Relaxed structures: WMoTe4

Biaxial strain was applied to a sheet of WMoTe4 in its plane. Positive strain is tensile. Only the atoms relaxed in the strained cells.

A sheet of WMoTe4, relaxed in PBE (CP2K):
6
Lattice="3.5902 0 0 0 6.22 0 0 0 16.6406" pbc="T T F"
Te 0 1.036 6.509
Te 1.795 4.144 6.502
W 1.795 2.079 8.32
Mo 0 5.175 8.32
Te 0 1.036 10.131
Te 1.795 4.144 10.138

A sheet of WMoTe4, -2% biaxial strain in its plane, relaxed in PBEsol (VASP):
6
Lattice="3.424 0 0 0 5.9319 0 0 0 16.6406" pbc="T T F"
Te 0 0.981 6.483
Te 1.712 3.958 6.483
W 1.712 1.98 8.32
Mo 0 4.939 8.32
Te 0 0.981 10.158
Te 1.712 3.958 10.158

A sheet of WMoTe4, -1% biaxial strain in its plane, relaxed in PBEsol (VASP):
6
Lattice="3.459 0 0 0 5.9925 0 0 0 16.6406" pbc="T T F"
Te 0 0.992 6.498
Te 1.729 3.998 6.498
W 1.729 2 8.32
Mo 0 4.99 8.32
Te 0 0.992 10.143
Te 1.729 3.998 10.143

A sheet of WMoTe4, +1% biaxial strain in its plane, relaxed in PBEsol (VASP):
6
Lattice="3.5288 0 0 0 6.1135 0 0 0 16.6406" pbc="T T F"
Te 0 1.013 6.525
Te 1.764 4.078 6.525
W 1.764 2.04 8.32
Mo 0 5.09 8.32
Te 0 1.013 10.115
Te 1.764 4.078 10.115

A sheet of WMoTe4, +2% biaxial strain in its plane, relaxed in PBEsol (VASP):
6
Lattice="3.5638 0 0 0 6.174 0 0 0 16.6406" pbc="T T F"
Te 0 1.024 6.539
Te 1.782 4.118 6.538
W 1.782 2.061 8.32
Mo 0 5.14 8.32
Te 0 1.024 10.102
Te 1.782 4.118 10.102

A sheet of WMoTe4, +2% biaxial strain in its plane, relaxed in r2SCAN (VASP):
6
Lattice="3.633 0 0 0 6.2943 0 0 0 16.6406" pbc="T T F"
Te 0 1.048 6.556
Te 1.817 4.194 6.552
W 1.817 2.102 8.32
Mo 0 5.239 8.32
Te 0 1.048 10.085
Te 1.817 4.194 10.088

A sheet of WMoTe4, +2% biaxial strain in its plane, relaxed in PBE (CP2K):
6
Lattice="3.6623 0 0 0 6.3448 0 0 0 16.6406" pbc="T T F"
Te 0 1.059 6.535
Te 1.831 4.225 6.528
W 1.831 2.121 8.32
Mo 0 5.279 8.32
Te 0 1.059 10.106
Te 1.831 4.225 10.112
